Relaxed structures: La3YIn4

In La3YIn4, one In atom in 16 (8-fold site) was replaced by Zn, Ag or Cd. All runs used one cell of 32 atoms, in which the atoms and the lattice relaxed.

Zn substituting for In (8-fold site) in La3YIn4 (P4/mmm), 1 in 16, relaxed in r2SCAN:
{"group": "I4mm", "cell": {"a": 7.762, "c": 31.4}, "sites": [["In", "2a", 0, 0, 0.0558], ["In", "2a", 0, 0, 0.1858], ["In", "2a", 0, 0, 0.4448], ["In", "2a", 0, 0, 0.5541], ["In", "2a", 0, 0, 0.6882], ["In", "2a", 0, 0, 0.8146], ["In", "2a", 0, 0, 0.942], ["In", "4b", 0, 0.5, 0.0549], ["In", "4b", 0, 0.5, 0.1865], ["In", "4b", 0, 0.5, 0.3147], ["In", "4b", 0, 0.5, 0.4439], ["La", "8c", 0.2457, 0.2457, 0.3777], ["La", "8c", 0.2457, 0.2457, 0.2516], ["La", "8c", 0.2486, 0.2486, 0.6214], ["Y", "8c", 0.2484, 0.2484, 0.9993], ["Zn", "2a", 0, 0, 0.3147]]}

Zn substituting for In (8-fold site) in La3YIn4 (P4/mmm), 1 in 16, relaxed in PBEsol:
{"group": "I4mm", "cell": {"a": 7.646, "c": 30.914}, "sites": [["In", "2a", 0, 0, 0.0568], ["In", "2a", 0, 0, 0.1854], ["In", "2a", 0, 0, 0.4447], ["In", "2a", 0, 0, 0.5543], ["In", "2a", 0, 0, 0.6891], ["In", "2a", 0, 0, 0.8141], ["In", "2a", 0, 0, 0.9411], ["In", "4b", 0, 0.5, 0.0555], ["In", "4b", 0, 0.5, 0.1869], ["In", "4b", 0, 0.5, 0.3144], ["In", "4b", 0, 0.5, 0.4433], ["La", "8c", 0.2448, 0.2448, 0.2517], ["La", "8c", 0.2451, 0.2451, 0.3772], ["La", "8c", 0.2477, 0.2477, 0.6218], ["Y", "8c", 0.2479, 0.2479, 0.9993], ["Zn", "2a", 0, 0, 0.3143]]}

Ag substituting for In (8-fold site) in La3YIn4 (P4/mmm), 1 in 16, relaxed in r2SCAN:
{"group": "I4mm", "cell": {"a": 7.771, "c": 31.453}, "sites": [["Ag", "2a", 0, 0, 0.3146], ["In", "2a", 0, 0, 0.0553], ["In", "2a", 0, 0, 0.1866], ["In", "2a", 0, 0, 0.444], ["In", "2a", 0, 0, 0.5545], ["In", "2a", 0, 0, 0.6875], ["In", "2a", 0, 0, 0.8144], ["In", "2a", 0, 0, 0.9431], ["In", "4b", 0, 0.5, 0.0549], ["In", "4b", 0, 0.5, 0.1862], ["In", "4b", 0, 0.5, 0.3148], ["In", "4b", 0, 0.5, 0.4442], ["La", "8c", 0.2465, 0.2465, 0.2512], ["La", "8c", 0.2471, 0.2471, 0.378], ["La", "8c", 0.2495, 0.2495, 0.6212], ["Y", "8c", 0.2493, 0.2493, 0.9995]]}

Ag substituting for In (8-fold site) in La3YIn4 (P4/mmm), 1 in 16, relaxed in PBEsol:
{"group": "I4mm", "cell": {"a": 7.646, "c": 31.028}, "sites": [["Ag", "2a", 0, 0, 0.3146], ["In", "2a", 0, 0, 0.0564], ["In", "2a", 0, 0, 0.1859], ["In", "2a", 0, 0, 0.4442], ["In", "2a", 0, 0, 0.5545], ["In", "2a", 0, 0, 0.6884], ["In", "2a", 0, 0, 0.8138], ["In", "2a", 0, 0, 0.9422], ["In", "4b", 0, 0.5, 0.0555], ["In", "4b", 0, 0.5, 0.1865], ["In", "4b", 0, 0.5, 0.3144], ["In", "4b", 0, 0.5, 0.4437], ["La", "8c", 0.2454, 0.2454, 0.2513], ["La", "8c", 0.2466, 0.2466, 0.3776], ["La", "8c", 0.2484, 0.2484, 0.6215], ["Y", "8c", 0.2485, 0.2485, 0.9995]]}

Cd substituting for In (8-fold site) in La3YIn4 (P4/mmm), 1 in 16, relaxed in r2SCAN:
{"group": "I4mm", "cell": {"a": 7.764, "c": 31.615}, "sites": [["Cd", "2a", 0, 0, 0.3148], ["In", "2a", 0, 0, 0.0545], ["In", "2a", 0, 0, 0.1869], ["In", "2a", 0, 0, 0.4433], ["In", "2a", 0, 0, 0.5554], ["In", "2a", 0, 0, 0.6854], ["In", "2a", 0, 0, 0.8147], ["In", "2a", 0, 0, 0.9452], ["In", "4b", 0, 0.5, 0.0549], ["In", "4b", 0, 0.5, 0.1856], ["In", "4b", 0, 0.5, 0.3148], ["In", "4b", 0, 0.5, 0.4447], ["La", "8c", 0.2488, 0.2488, 0.1209], ["La", "8c", 0.2495, 0.2495, 0.8789], ["La", "8c", 0.25, 0.25, 0.7503], ["Y", "8c", 0.2489, 0.2489, 0.4998]]}

Cd substituting for In (8-fold site) in La3YIn4 (P4/mmm), 1 in 16, relaxed in PBEsol:
{"group": "I4mm", "cell": {"a": 7.646, "c": 31.15}, "sites": [["Cd", "2a", 0, 0, 0.3145], ["In", "2a", 0, 0, 0.0553], ["In", "2a", 0, 0, 0.1868], ["In", "2a", 0, 0, 0.4433], ["In", "2a", 0, 0, 0.5556], ["In", "2a", 0, 0, 0.6859], ["In", "2a", 0, 0, 0.8143], ["In", "2a", 0, 0, 0.9444], ["In", "4b", 0, 0.5, 0.0554], ["In", "4b", 0, 0.5, 0.1859], ["In", "4b", 0, 0.5, 0.3145], ["In", "4b", 0, 0.5, 0.4442], ["La", "8c", 0.2493, 0.2493, 0.1212], ["La", "8c", 0.2495, 0.2495, 0.2504], ["La", "8c", 0.25, 0.25, 0.8786], ["Y", "8c", 0.2494, 0.2494, 0.4998]]}
